Relaxed structures: SrAg2Te2

In SrAg2Te2, every Te atom was replaced by S or Se. Each began in the structure of SrAg2Te2, and the atoms and the lattice relaxed within its symmetry.

SrAg2S2 (C2/c), relaxed in PBEsol (doubtful: it relaxed to a cell whose proportions differ from the given one's by over 8%):
{"group": "C2/c", "cell": {"a": 4.887, "b": 14.986, "c": 5.948, "beta": 91.67}, "sites": [["Ag", "8f", 0.245, 0.4609, 0.3762], ["S", "4e", 0, 0.0946, 0.25], ["S", "4e", 0, 0.3232, 0.25], ["Sr", "4e", 0, 0.2963, 0.75]]}

SrAg2S2 (C2/c), relaxed in r2SCAN:
{"group": "C2/c", "cell": {"a": 4.775, "b": 15.706, "c": 6.165, "beta": 91.55}, "sites": [["Ag", "8f", 0.2456, 0.4533, 0.3748], ["S", "4e", 0, 0.0851, 0.25], ["S", "4e", 0, 0.3185, 0.25], ["Sr", "4e", 0, 0.3016, 0.75]]}

SrAg2Se2 (C2/c), relaxed in r2SCAN:
{"group": "C2/c", "cell": {"a": 4.881, "b": 16.525, "c": 6.388, "beta": 91.27}, "sites": [["Ag", "8f", 0.2434, 0.451, 0.3709], ["Se", "4e", 0, 0.082, 0.25], ["Se", "4e", 0, 0.3161, 0.25], ["Sr", "4e", 0, 0.3041, 0.75]]}

SrAg2Se2 (C2/c), held on the lattice of SrAg2Te2, relaxed in HSE06:
{"group": "C2/c", "cell": {"a": 5.088, "b": 17.868, "c": 6.996, "beta": 93.58}, "sites": [["Ag", "8f", 0.2268, 0.0656, 0.6318], ["Se", "4e", 0, 0.0641, 0.25], ["Se", "4e", 0, 0.3135, 0.25], ["Sr", "4e", 0, 0.3177, 0.75]]}

SrAg2Se2 (C2/c), held on the lattice of SrAg2Te2, relaxed in PBEsol:
{"group": "C2/c", "cell": {"a": 5.032, "b": 17.63, "c": 6.771, "beta": 93.85}, "sites": [["Ag", "8f", 0.2335, 0.0666, 0.6411], ["Se", "4e", 0, 0.0614, 0.25], ["Se", "4e", 0, 0.3115, 0.25], ["Sr", "4e", 0, 0.3211, 0.75]]}

SrAg2Se2 (C2/c), held on the lattice of SrAg2Te2, relaxed in r2SCAN:
{"group": "C2/c", "cell": {"a": 5.029, "b": 18.056, "c": 6.894, "beta": 92.82}, "sites": [["Ag", "8f", 0.2368, 0.0629, 0.6412], ["Se", "4e", 0, 0.065, 0.25], ["Se", "4e", 0, 0.314, 0.25], ["Sr", "4e", 0, 0.3181, 0.75]]}
